Relaxed structures: Ti3IrCo2

In Ti3IrCo2, one Co atom in 12 (site 2 of 3) was replaced by Mn, Ni or Rh. All runs used one cell of 36 atoms, in which the atoms and the lattice relaxed.

Ti3IrCo2 (P-3m1), spin-polarized, relaxed in r2SCAN:
{"group": "P-3m1", "cell": {"a": 4.287, "c": 10.523}, "sites": [["Co", "1a", 0, 0, 0], ["Co", "1b", 0, 0, 0.5], ["Co", "2d", "1/3", "2/3", 0.8343], ["Ir", "2d", "1/3", "2/3", 0.3329], ["Ti", "2c", 0, 0, 0.2436], ["Ti", "2d", "1/3", "2/3", 0.0781], ["Ti", "2d", "1/3", "2/3", 0.5845]]}

Mn substituting for Co (site 2 of 3) in Ti3IrCo2 (P-3m1), 1 in 12, spin-polarized, relaxed in PBEsol:
{"group": "P-31m", "cell": {"a": 7.34, "c": 10.386}, "sites": [["Co", "1a", 0, 0, 0], ["Co", "2c", "1/3", "2/3", 0], ["Co", "2d", "1/3", "2/3", 0.5], ["Co", "6k", 0, 0.3338, 0.8333], ["Ir", "6k", 0, 0.3341, 0.3314], ["Mn", "1b", 0, 0, 0.5], ["Ti", "2e", 0, 0, 0.2425], ["Ti", "4h", "1/3", "2/3", 0.2422], ["Ti", "6k", 0, 0.331, 0.5838], ["Ti", "6k", 0, 0.3331, 0.0768]]}

Mn substituting for Co (site 2 of 3) in Ti3IrCo2 (P-3m1), 1 in 12, spin-polarized, relaxed in r2SCAN:
{"group": "P-31m", "cell": {"a": 7.42, "c": 10.516}, "sites": [["Co", "1a", 0, 0, 0], ["Co", "2c", "1/3", "2/3", 0], ["Co", "2d", "1/3", "2/3", 0.5], ["Co", "6k", 0, 0.333, 0.8342], ["Ir", "6k", 0, 0.3338, 0.3323], ["Mn", "1b", 0, 0, 0.5], ["Ti", "2e", 0, 0, 0.2449], ["Ti", "4h", "1/3", "2/3", 0.2444], ["Ti", "6k", 0, 0.3309, 0.5835], ["Ti", "6k", 0, 0.3334, 0.0784]]}

Ni substituting for Co (site 2 of 3) in Ti3IrCo2 (P-3m1), 1 in 12, spin-polarized, relaxed in PBEsol:
{"group": "P31m", "cell": {"a": 7.341, "c": 10.408}, "sites": [["Co", "1a", 0, 0, 0.0039], ["Co", "2b", "1/3", "2/3", 0.4952], ["Co", "2b", "1/3", "2/3", 0.9976], ["Co", "3c", 0, 0.3354, 0.8314], ["Co", "3c", 0, 0.6686, 0.1638], ["Ir", "3c", 0, 0.3382, 0.3283], ["Ir", "3c", 0, 0.6675, 0.6674], ["Ni", "1a", 0, 0, 0.5305], ["Ti", "1a", 0, 0, 0.2449], ["Ti", "1a", 0, 0, 0.7645], ["Ti", "2b", "1/3", "2/3", 0.2392], ["Ti", "2b", "1/3", "2/3", 0.7558], ["Ti", "3c", 0, 0.3324, 0.075], ["Ti", "3c", 0, 0.3368, 0.5814], ["Ti", "3c", 0, 0.6659, 0.9223], ["Ti", "3c", 0, 0.6744, 0.4139]]}

Rh substituting for Co (site 2 of 3) in Ti3IrCo2 (P-3m1), 1 in 12, spin-polarized, relaxed in PBEsol:
{"group": "P-31m", "cell": {"a": 7.365, "c": 10.397}, "sites": [["Co", "1a", 0, 0, 0], ["Co", "2c", "1/3", "2/3", 0], ["Co", "2d", "1/3", "2/3", 0.5], ["Co", "6k", 0, 0.3324, 0.8333], ["Ir", "6k", 0, 0.3327, 0.3312], ["Rh", "1b", 0, 0, 0.5], ["Ti", "2e", 0, 0, 0.2371], ["Ti", "4h", "1/3", "2/3", 0.2411], ["Ti", "6k", 0, 0.3341, 0.0765], ["Ti", "6k", 0, 0.3382, 0.5861]]}

Rh substituting for Co (site 2 of 3) in Ti3IrCo2 (P-3m1), 1 in 12, spin-polarized, relaxed in r2SCAN:
{"group": "P-31m", "cell": {"a": 7.438, "c": 10.534}, "sites": [["Co", "1a", 0, 0, 0], ["Co", "2c", "1/3", "2/3", 0], ["Co", "2d", "1/3", "2/3", 0.5], ["Co", "6k", 0, 0.3326, 0.8345], ["Ir", "6k", 0, 0.333, 0.3325], ["Rh", "1b", 0, 0, 0.5], ["Ti", "2e", 0, 0, 0.2397], ["Ti", "4h", "1/3", "2/3", 0.2433], ["Ti", "6k", 0, 0.3339, 0.078], ["Ti", "6k", 0, 0.3379, 0.5858]]}
